Relaxed structures: Cs2AcLaSeS3

In Cs2AcLaSeS3, every Se atom was replaced by O or Te. Each began in the structure of Cs2AcLaSeS3, and the atoms and the lattice relaxed within its symmetry.

Cs2AcLaSeS3 (Pm), relaxed in r2SCAN (our DFT code):
{"group": "Pm", "cell": {"a": 7.699, "b": 4.447, "c": 8.577, "beta": 107.57}, "sites": [["Ac", "1a", 0.5012, 0, 0.4953], ["Cs", "1a", 0.9926, 0, 0.0002], ["Cs", "1b", 0.508, 0.5, 0.0044], ["La", "1b", 0.9956, 0.5, 0.4953], ["S", "1a", 0.7782, 0, 0.312], ["S", "1b", 0.2612, 0.5, 0.3086], ["S", "1b", 0.7354, 0.5, 0.6842], ["Se", "1a", 0.2278, 0, 0.7001]]}

Cs2AcLaSeS3 (Pm), relaxed in BLYP (VASP):
{"group": "Pm", "cell": {"a": 7.869, "b": 4.545, "c": 8.744, "beta": 107.63}, "sites": [["Ac", "1a", 0.5018, 0, 0.4957], ["Cs", "1a", 0.9945, 0, 0.0005], ["Cs", "1b", 0.5058, 0.5, 0.0042], ["La", "1b", 0.9949, 0.5, 0.4947], ["S", "1a", 0.7785, 0, 0.3137], ["S", "1b", 0.2627, 0.5, 0.3118], ["S", "1b", 0.7347, 0.5, 0.6814], ["Se", "1a", 0.2271, 0, 0.6979]]}

Cs2AcLaSeS3 (Pm), relaxed in SCAN+rVV10 (VASP):
{"group": "Pm", "cell": {"a": 7.645, "b": 4.417, "c": 8.519, "beta": 107.57}, "sites": [["Ac", "1a", 0.5009, 0, 0.4947], ["Cs", "1a", 0.9914, 0, 0], ["Cs", "1b", 0.5091, 0.5, 0.0051], ["La", "1b", 0.996, 0.5, 0.4957], ["S", "1a", 0.7779, 0, 0.3114], ["S", "1b", 0.2607, 0.5, 0.307], ["S", "1b", 0.7346, 0.5, 0.6846], ["Se", "1a", 0.2293, 0, 0.7015]]}

Cs2AcLaS3O (Pm), relaxed in PBEsol (our DFT code):
{"group": "Pm", "cell": {"a": 7.296, "b": 4.158, "c": 8.391, "beta": 105.36}, "sites": [["Ac", "1a", 0.4818, 0, 0.5154], ["Cs", "1a", 0.0085, 0, 0.0071], ["Cs", "1b", 0.5249, 0.5, 0.0318], ["La", "1b", 0.0187, 0.5, 0.5151], ["O", "1a", 0.1916, 0, 0.6057], ["S", "1a", 0.7719, 0, 0.3142], ["S", "1b", 0.2653, 0.5, 0.298], ["S", "1b", 0.7373, 0.5, 0.7126]]}

Cs2AcLaS3O (Pm), relaxed in BLYP (VASP):
{"group": "Pm", "cell": {"a": 7.524, "b": 4.305, "c": 8.701, "beta": 105.38}, "sites": [["Ac", "1a", 0.4799, 0, 0.5153], ["Cs", "1a", 0.0091, 0, 0.0057], ["Cs", "1b", 0.5266, 0.5, 0.0354], ["La", "1b", 0.0184, 0.5, 0.512], ["O", "1a", 0.1923, 0, 0.6034], ["S", "1a", 0.773, 0, 0.3168], ["S", "1b", 0.2664, 0.5, 0.3014], ["S", "1b", 0.7343, 0.5, 0.7101]]}

Cs2AcLaS3O (Pm), relaxed in SCAN+rVV10 (VASP):
{"group": "Pm", "cell": {"a": 7.327, "b": 4.184, "c": 8.435, "beta": 105.45}, "sites": [["Ac", "1a", 0.4825, 0, 0.5156], ["Cs", "1a", 0.0147, 0, 0.0045], ["Cs", "1b", 0.5178, 0.5, 0.0252], ["La", "1b", 0.0193, 0.5, 0.5164], ["O", "1a", 0.1927, 0, 0.6109], ["S", "1a", 0.7708, 0, 0.314], ["S", "1b", 0.2661, 0.5, 0.3001], ["S", "1b", 0.7361, 0.5, 0.7134]]}

Cs2AcLaTeS3 (Pm), relaxed in PBEsol (our DFT code):
{"group": "Pm", "cell": {"a": 7.705, "b": 4.455, "c": 8.615, "beta": 107.9}, "sites": [["Ac", "1a", 0.503, 0, 0.4873], ["Cs", "1a", 0.9786, 0, 0.0002], ["Cs", "1b", 0.5228, 0.5, 0.0169], ["La", "1b", 0.9882, 0.5, 0.4857], ["S", "1a", 0.7803, 0, 0.3121], ["S", "1b", 0.2583, 0.5, 0.309], ["S", "1b", 0.7329, 0.5, 0.6709], ["Te", "1a", 0.2359, 0, 0.718]]}

Cs2AcLaTeS3 (Pm), relaxed in BLYP (VASP):
{"group": "Pm", "cell": {"a": 7.982, "b": 4.615, "c": 8.977, "beta": 107.91}, "sites": [["Ac", "1a", 0.5049, 0, 0.4887], ["Cs", "1a", 0.9835, 0, 0.0016], ["Cs", "1b", 0.5148, 0.5, 0.0196], ["La", "1b", 0.9877, 0.5, 0.4852], ["S", "1a", 0.7801, 0, 0.3134], ["S", "1b", 0.261, 0.5, 0.3133], ["S", "1b", 0.7327, 0.5, 0.6647], ["Te", "1a", 0.2352, 0, 0.7135]]}

Cs2AcLaTeS3 (Pm), relaxed in SCAN+rVV10 (VASP):
{"group": "Pm", "cell": {"a": 7.752, "b": 4.484, "c": 8.705, "beta": 107.76}, "sites": [["Ac", "1a", 0.5019, 0, 0.4868], ["Cs", "1a", 0.9767, 0, 0.9999], ["Cs", "1b", 0.5272, 0.5, 0.017], ["La", "1b", 0.9883, 0.5, 0.4869], ["S", "1a", 0.78, 0, 0.313], ["S", "1b", 0.2581, 0.5, 0.3073], ["S", "1b", 0.7309, 0.5, 0.6704], ["Te", "1a", 0.237, 0, 0.7188]]}

Cs2AcLaTeS3 (Pm), held on the lattice of Cs2AcLaSeS3, relaxed in r2SCAN (our DFT code):
{"group": "Pm", "cell": {"a": 7.699, "b": 4.447, "c": 8.577, "beta": 107.57}, "sites": [["Ac", "1a", 0.5009, 0, 0.4856], ["Cs", "1a", 0.9744, 0, 0.9998], ["Cs", "1b", 0.5299, 0.5, 0.0163], ["La", "1b", 0.9893, 0.5, 0.4879], ["S", "1a", 0.7809, 0, 0.3114], ["S", "1b", 0.2565, 0.5, 0.303], ["S", "1b", 0.7311, 0.5, 0.6743], ["Te", "1a", 0.237, 0, 0.7217]]}

Cs2AcLaTeS3 (Pm), held on the lattice of Cs2AcLaSeS3, relaxed in PBEsol (our DFT code):
{"group": "Pm", "cell": {"a": 7.606, "b": 4.392, "c": 8.421, "beta": 107.69}, "sites": [["Ac", "1a", 0.5007, 0, 0.4851], ["Cs", "1a", 0.9743, 0, 0.9996], ["Cs", "1b", 0.5301, 0.5, 0.0157], ["La", "1b", 0.9891, 0.5, 0.4873], ["S", "1a", 0.7812, 0, 0.311], ["S", "1b", 0.2557, 0.5, 0.3024], ["S", "1b", 0.7316, 0.5, 0.6757], ["Te", "1a", 0.2373, 0, 0.7231]]}

Cs2AcLaTeS3 (Pm), held on the lattice of Cs2AcLaSeS3, relaxed in BLYP (VASP):
{"group": "Pm", "cell": {"a": 7.869, "b": 4.545, "c": 8.745, "beta": 107.63}, "sites": [["Ac", "1a", 0.5033, 0, 0.4876], ["Cs", "1a", 0.9808, 0, 0.0016], ["Cs", "1b", 0.5213, 0.5, 0.0169], ["La", "1b", 0.988, 0.5, 0.4861], ["S", "1a", 0.7801, 0, 0.3109], ["S", "1b", 0.2595, 0.5, 0.3078], ["S", "1b", 0.732, 0.5, 0.6717], ["Te", "1a", 0.2351, 0, 0.7174]]}

Cs2AcLaTeS3 (Pm), held on the lattice of Cs2AcLaSeS3, relaxed in SCAN+rVV10 (VASP):
{"group": "Pm", "cell": {"a": 7.645, "b": 4.417, "c": 8.52, "beta": 107.56}, "sites": [["Ac", "1a", 0.4999, 0, 0.4845], ["Cs", "1a", 0.9717, 0, 0.9987], ["Cs", "1b", 0.5326, 0.5, 0.0172], ["La", "1b", 0.9895, 0.5, 0.4885], ["S", "1a", 0.7812, 0, 0.3121], ["S", "1b", 0.2557, 0.5, 0.3007], ["S", "1b", 0.7305, 0.5, 0.6744], ["Te", "1a", 0.239, 0, 0.7239]]}
